Relaxed structures: Ba6CaMg

The outermost plane of Ca on both faces of a (100) film of Ba6CaMg was replaced by Li, Y or Eu. The film has 24 atoms in its cell. They relaxed, at the in-plane lattice that an earlier step gave it.

A (100) film of Ba6CaMg, about 10 Å thick ({110} on the underlying tetragonal axes), relaxed in PBEsol:
24
Lattice="20.2194 0 0 0 6.3503 0 0 0 19.3508" pbc="T T F"
Ca 10.11 3.175 6.343
Ba 2.133 0 6.448
Ba 18.087 0 6.448
Ba 5.154 3.175 6.38
Ba 15.065 3.175 6.38
Ba 7.897 0 6.775
Ba 12.322 0 6.775
Mg 0 3.175 6.985
Ca 0 0 9.675
Ba 4.938 0 9.675
Mg 10.11 0 9.675
Ba 15.281 0 9.675
Ba 2.301 3.175 9.675
Ba 7.978 3.175 9.675
Ba 12.241 3.175 9.675
Ba 17.919 3.175 9.675
Mg 0 3.175 12.366
Ba 7.897 0 12.575
Ba 12.322 0 12.575
Ba 2.133 0 12.903
Ba 18.087 0 12.903
Ba 5.154 3.175 12.971
Ca 10.11 3.175 13.008
Ba 15.065 3.175 12.971

A (100) film of Ba6CaMg, about 10 Å thick ({110} on the underlying tetragonal axes), relaxed in r2SCAN:
24
Lattice="20.2194 0 0 0 6.3503 0 0 0 19.3508" pbc="T T F"
Ba 5.114 3.175 6.054
Ca 10.11 3.175 6.104
Ba 15.106 3.175 6.054
Ba 2.089 0 6.274
Ba 18.13 0 6.274
Ba 7.842 0 6.762
Ba 12.378 0 6.762
Mg 0 3.175 6.865
Ca 0 0 9.675
Ba 4.864 0 9.675
Mg 10.11 0 9.675
Ba 15.356 0 9.675
Ba 2.284 3.175 9.675
Ba 7.972 3.175 9.675
Ba 12.247 3.175 9.675
Ba 17.936 3.175 9.675
Mg 0 3.175 12.486
Ba 7.842 0 12.589
Ba 12.378 0 12.589
Ba 2.089 0 13.076
Ba 18.13 0 13.076
Ca 10.11 3.175 13.247
Ba 5.114 3.175 13.297
Ba 15.106 3.175 13.297

A (100) film of Ba6CaMg, about 10 Å thick ({110} on the underlying tetragonal axes), with Li for the outermost Ca, relaxed in PBEsol:
24
Lattice="20.2194 0 0 0 6.3503 0 0 0 19.6677" pbc="T T F"
Ba 2.114 0 6.572
Ba 18.106 0 6.572
Ba 5.108 3.175 6.701
Ba 15.112 3.175 6.701
Li 10.11 3.175 6.758
Ba 8.011 0 6.859
Ba 12.209 0 6.859
Mg 0 3.175 7.084
Ca 0 0 9.834
Ba 4.96 0 9.834
Mg 10.11 0 9.834
Ba 15.26 0 9.834
Ba 2.212 3.175 9.834
Ba 8.116 3.175 9.834
Ba 12.103 3.175 9.834
Ba 18.008 3.175 9.834
Mg 0 3.175 12.584
Ba 8.011 0 12.808
Ba 12.209 0 12.808
Li 10.11 3.175 12.91
Ba 5.108 3.175 12.966
Ba 15.112 3.175 12.966
Ba 2.114 0 13.096
Ba 18.106 0 13.096

A (100) film of Ba6CaMg, about 10 Å thick ({110} on the underlying tetragonal axes), with Li for the outermost Ca, relaxed in r2SCAN:
24
Lattice="20.2194 0 0 0 6.3503 0 0 0 19.6677" pbc="T T F"
Ba 5.075 3.175 6.326
Ba 15.145 3.175 6.326
Ba 2.082 0 6.421
Ba 18.137 0 6.421
Li 10.11 3.175 6.667
Ba 7.993 0 6.772
Ba 12.226 0 6.772
Mg 0 3.175 7.016
Ca 0 0 9.834
Ba 4.954 0 9.834
Mg 10.11 0 9.834
Ba 15.266 0 9.834
Ba 2.26 3.175 9.834
Ba 8.068 3.175 9.834
Ba 12.152 3.175 9.834
Ba 17.959 3.175 9.834
Mg 0 3.175 12.652
Ba 7.993 0 12.895
Ba 12.226 0 12.895
Li 10.11 3.175 13.001
Ba 2.082 0 13.247
Ba 18.137 0 13.247
Ba 5.075 3.175 13.342
Ba 15.145 3.175 13.342

A (100) film of Ba6CaMg, about 10 Å thick ({110} on the underlying tetragonal axes), with Y for the outermost Ca, relaxed in PBEsol:
24
Lattice="20.2194 0 0 0 6.3503 0 0 0 19.6677" pbc="T T F"
Ba 2.202 0 6.637
Ba 18.018 0 6.637
Ba 8.118 0 6.731
Ba 12.101 0 6.731
Ba 5.415 3.175 6.657
Ba 14.804 3.175 6.657
Y 10.11 3.175 6.77
Mg 0 3.175 7.216
Ca 0 0 9.834
Ba 5.181 0 9.834
Mg 10.11 0 9.834
Ba 15.038 0 9.834
Ba 2.373 3.175 9.834
Ba 8.128 3.175 9.834
Ba 12.091 3.175 9.834
Ba 17.847 3.175 9.834
Mg 0 3.175 12.452
Ba 8.118 0 12.937
Ba 12.101 0 12.937
Y 10.11 3.175 12.898
Ba 2.202 0 13.031
Ba 18.018 0 13.031
Ba 5.415 3.175 13.011
Ba 14.804 3.175 13.011

A (100) film of Ba6CaMg, about 10 Å thick ({110} on the underlying tetragonal axes), with Y for the outermost Ca, relaxed in r2SCAN:
24
Lattice="20.2194 0 0 0 6.3503 0 0 0 19.6677" pbc="T T F"
Ba 5.345 3.175 6.364
Ba 14.874 3.175 6.364
Ba 2.154 0 6.474
Ba 18.065 0 6.474
Ba 8.076 0 6.608
Ba 12.144 0 6.608
Y 10.11 3.175 6.724
Mg 0 3.175 7.089
Ca 0 0 9.834
Ba 5.131 0 9.834
Mg 10.11 0 9.834
Ba 15.088 0 9.834
Ba 2.339 3.175 9.834
Ba 8.034 3.175 9.834
Ba 12.185 3.175 9.834
Ba 17.88 3.175 9.834
Mg 0 3.175 12.578
Y 10.11 3.175 12.944
Ba 8.076 0 13.06
Ba 12.144 0 13.06
Ba 2.154 0 13.194
Ba 18.065 0 13.194
Ba 5.345 3.175 13.303
Ba 14.874 3.175 13.303

A (100) film of Ba6CaMg, about 10 Å thick ({110} on the underlying tetragonal axes), with Eu for the outermost Ca, spin-polarized, relaxed in PBEsol:
24
Lattice="20.2194 0 0 0 6.3503 0 0 0 19.6677" pbc="T T F"
Eu 10.11 3.175 6.461
Ba 2.139 0 6.608
Ba 18.08 0 6.608
Ba 5.206 3.175 6.577
Ba 15.013 3.175 6.577
Ba 7.968 0 6.88
Ba 12.252 0 6.88
Mg 0 3.175 7.148
Ca 0 0 9.834
Ba 4.995 0 9.834
Mg 10.11 0 9.834
Ba 15.224 0 9.834
Ba 2.304 3.175 9.834
Ba 8.06 3.175 9.834
Ba 12.16 3.175 9.834
Ba 17.915 3.175 9.834
Mg 0 3.175 12.52
Ba 7.968 0 12.787
Ba 12.252 0 12.787
Ba 2.139 0 13.06
Ba 18.08 0 13.06
Ba 5.206 3.175 13.091
Ba 15.013 3.175 13.091
Eu 10.11 3.175 13.207
